Relaxed structures: MgI2

Biaxial strain was applied to MgI2 in the (0001) plane. Positive strain is tensile. The atoms and the rest of the lattice relaxed, so that the only stress is the imposed one.

MgI2 (P-3m1), -2% biaxial strain in the (0001) plane, relaxed in PBE+D3(BJ) (VASP):
{"group": "P-3m1", "cell": {"a": 4.039, "c": 6.902}, "sites": [["I", "2d", "1/3", "2/3", 0.2471], ["Mg", "1a", 0, 0, 0]]}

MgI2 (P-3m1), -1% biaxial strain in the (0001) plane, relaxed in PBE+D3(BJ) (VASP):
{"group": "P-3m1", "cell": {"a": 4.08, "c": 6.864}, "sites": [["I", "2d", "1/3", "2/3", 0.2463], ["Mg", "1a", 0, 0, 0]]}

MgI2 (P-3m1), +1% biaxial strain in the (0001) plane, relaxed in PBE+D3(BJ) (VASP):
{"group": "P-3m1", "cell": {"a": 4.162, "c": 6.787}, "sites": [["I", "2d", "1/3", "2/3", 0.2448], ["Mg", "1a", 0, 0, 0]]}

MgI2 (P-3m1), +2% biaxial strain in the (0001) plane, relaxed in PBE+D3(BJ) (VASP):
{"group": "P-3m1", "cell": {"a": 4.204, "c": 6.748}, "sites": [["I", "2d", "1/3", "2/3", 0.2441], ["Mg", "1a", 0, 0, 0]]}

MgI2 (P-3m1), +2% biaxial strain in the (0001) plane, other dimensions held, relaxed in PBE+D3(BJ) (VASP):
{"group": "P-3m1", "cell": {"a": 4.204, "c": 6.826}, "sites": [["I", "2d", "1/3", "2/3", 0.242], ["Mg", "1a", 0, 0, 0]]}
